V4Ta (R-3m)

This crystal was derived from V4W (R-3m) by replacing W by Ta.

Our DFT code relaxed the cell in r2SCAN, with our DFT code's soft PAW datasets, plane waves to 500 eV, Gaussian smearing of 0.1 eV. A copy was also relaxed with PBEsol (our DFT code).

Computing times, on virtual CPUs of a shared AMD EPYC server
Method | k-points | One run
r2SCAN (our DFT code) | 11×11×11 | 41 s on 1 CPU
PBEsol (our DFT code) | 11×11×11 | 25 s on 1 CPU
MS-PBEl (VASP) | 11×11×11 | not given
r2SCAN+SOC (our DFT code) | 11×11×11 | 62 s on 2 CPUs
HSE06 (our DFT code) | 9×9×9 | 36 s on 6 CPUs
One run is the wall time to compute the 5-atom cell from scratch, at fixed geometry with those k-points, plus any analysis of its bands, orbitals and charges, which differs between methods.

The plasma energy is the unscreened one, from the bands' slopes on the Fermi surface, which was sampled on a fine grid of its own, and not on the k-mesh. It is not the plasmon's energy, which is shifted by transitions between bands. Among metals that have been measured, Drude fits to optical data mostly come within 10% of such values for simple and noble metals. They are up to about 40% lower for transition metals and their compounds, and lower still for strongly correlated ones. The mean over directions is a root mean square. Spin-orbit coupling can matter with Ta: in tests on metals with 5d elements, it lowered the plasma energy by 5% typically and 17% at most. The resistivity is only the part that phonons cause in a perfect, ordered crystal, by the Boltzmann equation with harmonic phonons and no thermal expansion. In tests, half of 74 compounds measured 1.1 to 2 times r2SCAN's value, or 1.2 to 2.1 times PBEsol's, in part from their defects. A quarter measured more, carbides often several times as much, and a few about a third less than was computed. Spin-orbit coupling is left out, and can matter with Ta: in tests with Ta, W, Re, Ir and Pt, leaving it out put the resistivity 4 to 36% low. With a mean free path under about 3 nm a real metal's resistivity begins to saturate. That is left out, and may be why PBEsol puts titanium's and vanadium's about 25% high. Vanadium's is 60% high in r2SCAN, which makes its coupling too strong. The mean over directions is the inverse of the mean conductivity, and is near a polycrystal's value.

The crystal is trigonal (R-3m). Its primitive cell in extended XYZ format, in Å:
5
Lattice="2.1554 1.2444 4.4303 -2.1554 1.2444 4.4303 0 -2.4888 4.4303" pbc="T T T"
V 0 0 2.703
V 0 0 10.588
V 0 0 5.394
V 0 0 7.897
Ta 0 0 0

Property | Method and value
Formation energy (eV/atom) | r2SCAN gives 0.036, PBEsol gives 0.035
Volume per atom (Å³) | r2SCAN gives 14.26, PBEsol gives 13.93
Resistivity from phonons at 300 K (mean over directions), in μΩ cm | PBEsol gives 37.5
Drude plasma energy (mean over directions), in eV | r2SCAN gives 6.07, PBEsol gives 6.09

It has no band gap in r2SCAN, and the states at the Fermi level are mainly V d. It has none in HSE06 either.

At 0 K, r2SCAN finds no imaginary vibration in a supercell of 320 atoms. In r2SCAN it is unstable against its elements.